Computed properties of Mo5Ni2 (C2/m)

Mo5Ni2 was derived from Mo5Cu2 (C2/m; itself made from Mo by substitution) by replacing Cu by Ni.

Our DFT code relaxed the cell in r2SCAN, with our DFT code's soft PAW datasets, plane waves to 500 eV, Gaussian smearing of 0.1 eV. That geometry also served for the hybrid HSE06 (our DFT code). A copy was also relaxed with PBEsol (our DFT code) and the machine-learned potential PET-OMat-S.

Computing times, on virtual CPUs of a shared Intel Xeon server
Method | k-points | One run
r2SCAN (our DFT code) | 14×14×6 | 2.5 min on 2 CPUs
r2SCAN (VASP) | 14×14×6 | not given
PBEsol (our DFT code) | 14×14×6 | 2.6 min on 1 CPU
r2SCAN (our DFT code, second run) | 14×14×6 | 92 s on 2 CPUs
HSE06 (our DFT code) | 11×11×5 | 2.1 min on 8 CPUs
HISS (our DFT code) | 11×11×5 | 1.7 min on 8 CPUs
PET-OMat-S | n/a | under 1 s on 1 CPU
One run is the wall time to compute the 7-atom cell from scratch, at fixed geometry with those k-points, plus any analysis of its bands, orbitals and charges, which differs between methods.

A machine-learned potential finds that this structure, once disturbed, distorts and gains at least 103 meV per atom. The properties listed below are for a state with no moment on Ni. HSE06 tends to make a metal's bands too wide and its moments too large, so a GGA is often nearer to measurement. The density of states is a broadened average over interpolated bands, and can be 20% or more from the value at the Fermi level itself.

The crystal is monoclinic (C2/m). Its primitive cell in POSCAR format:
Mo5Ni2
1.0
0 -2.6009 0
-6.2244 1.3005 0.0153
2.6397 0 -6.1928
Ni Mo
2 5
Direct
0.2869 0.5738 0.8715
0.7131 0.4262 0.1285
0.8573 0.7145 0.5978
0.1427 0.2855 0.4022
0.5885 0.177 0.7161
0 0 0
0.4115 0.823 0.2839

Method | Formation energy (eV/atom) | Volume per atom (Å³) | Density of states at E_F (states/eV per atom) | Highest phonon at Γ (cm⁻¹)
r2SCAN | 0.234 | 14.31 | 0.78 | n/a
HSE06 | n/a | n/a | 0.53 | n/a
PBEsol | 0.185 | 14.06 | 0.83 | 261
PET-OMat-S | 0.178 | 14.50 | n/a | 243

It has no band gap in r2SCAN, and the states at the Fermi level are mainly Mo d and Ni d. It has none in HSE06 or HISS either.

At 0 K, PBEsol finds it unstable, with imaginary vibration at the zone centre (down to 70i cm⁻¹). In r2SCAN it is unstable against its elements.